HfZr2SnSe8 (I-4)

This crystal was modelled from ZrO2 (P42/nmc) by replacing 50% of the Zr by Hf in an ordered pattern, then replacing 50% of the Hf by Sn in an ordered pattern, then replacing O by Se.

How was it computed?
PBEsol: plane-wave DFT (GPAW), gave the structure
HSE06@PBE: hybrid DFT (GPAW), at the PBEsol geometry
MACE-MPA-0: machine-learned potential, relaxed for itself

Computing times, on virtual CPUs of a shared server
Method | k-points | One run
PBEsol (GPAW) | 5×5×5 | 5.4 min on 8 CPUs
r2SCAN (VASP) | 5×5×5 | not given
HSE06@PBE (GPAW) | 3×3×3 | 8.3 min on 6 CPUs
MACE-MPA-0 | n/a | under 1 s on 1 CPU
One run is the wall time to compute the 12-atom cell from scratch, at fixed geometry with those k-points, plus any analysis of its bands, orbitals and charges, which differs between methods.

A machine-learned potential finds that this structure, once disturbed, distorts and gains at least 69 meV per atom. The HSE06@PBE k-mesh misses a band edge, which was reached by a step of 0.20 eV along the PBEsol bands.

Where are the atoms?
data_HfZr2SnSe8
_symmetry_space_group_name_H-M 'I-4'
_symmetry_Int_Tables_number 82
_cell_length_a 6.475
_cell_length_b 6.475
_cell_length_c 13.485
_cell_angle_alpha 90
_cell_angle_beta 90
_cell_angle_gamma 90
loop_
_atom_site_label
_atom_site_fract_x
_atom_site_fract_y
_atom_site_fract_z
Se1 0.3024 0.2995 0.1581
Se2 0.2636 0.2648 0.397
Sn1 0 0 0
Zr1 0 0 0.5
Hf1 0.5 0 0.25
Zr2 0 0.5 0.25

Hf has 8 Se at 2.63 to 3.03 Å; Zr has 8 Se at 2.66 to 3.03 Å; Sn has 4 Se at 2.57 Å.

What does the calculation predict?
Method | Band gap (eV) | Formation energy (eV/atom) | Volume per atom (Å³)
PBEsol | 0.37 | −0.936 | 23.56
HSE06@PBE | 1.23 | n/a | n/a
MACE-MPA-0 | n/a | −0.900 | 24.57

In PBEsol the gap is indirect; the valence edge is mainly Se p; the conduction edge is mainly Zr d and Se p.

What is known of its stability?
At 0 K, MACE-MPA-0 finds almost no stiffness against one strain.